Crystal record: TaV2Ge2 (P4/mbm)

This crystal was derived from TaNb2Ge2 (P4/mbm) by replacing Nb by V.

We optimised the atoms and lattice with plane-wave r2SCAN in VASP, keeping the symmetry. For comparison we relaxed it with PBEsol (VASP) and the machine-learned potential PET-OMAD-S.

Computing times, on virtual CPUs of a shared Intel Xeon server
Method | k-points | One run
r2SCAN (VASP) | 5×5×9 | not given
r2SCAN (GPAW) | 5×5×9 | 1.8 min on 8 CPUs
PBEsol (VASP) | 5×5×9 | not given
MS0 (VASP) | 5×5×9 | not given
PET-OMAD-S | n/a | under 1 s on 1 CPU
PBEsol+DMFT (w2dynamics) | 10×6×6 | not given
One run is the wall time to compute the 10-atom cell from scratch, at fixed geometry with those k-points, plus any analysis of its bands, orbitals and charges, which differs between methods. DMFT's k-points and times are for primitive cells, which can have fewer atoms, and one run covers its bands and all the iterations of its loop.

The density of states is a broadened average over interpolated bands, and can be 20% or more from the value at the Fermi level itself.

The crystal is tetragonal (P4/mbm). Its primitive cell in POSCAR format:
TaV2Ge2
1.0
6.7112 0 0
0 6.7112 0
0 0 3.2836
Ge V Ta
4 4 2
Direct
0.3671 0.8671 0
0.6329 0.1329 0
0.1329 0.3671 0
0.8671 0.6329 0
0.1669 0.6669 0.5
0.8331 0.3331 0.5
0.3331 0.1669 0.5
0.6669 0.8331 0.5
0 0 0
0.5 0.5 0

Property | Method and value
Formation energy (eV/atom) | r2SCAN gives −0.282, PBEsol gives −0.307, PET-OMAD-S gives −0.327
Volume per atom (Å³) | r2SCAN gives 14.79, PBEsol gives 14.54, PET-OMAD-S gives 14.50
Density of states within 0.4 eV of E_F (states/eV per atom) | r2SCAN gives 0.71, PBEsol gives 0.81

It has no band gap in r2SCAN, and the states at the Fermi level are mainly V d. Dynamical mean-field theory (PBEsol+DMFT in w2dynamics; U = 4.9 eV and J = 0.64 eV on V d) describes the paramagnet at 600 K. Such results depend on U and J. The paramagnet is a Fermi liquid. It has a mass enhancement of 1.3 and no large unscreened d moment.

At 0 K, PET-OMAD-S finds it unstable against strain.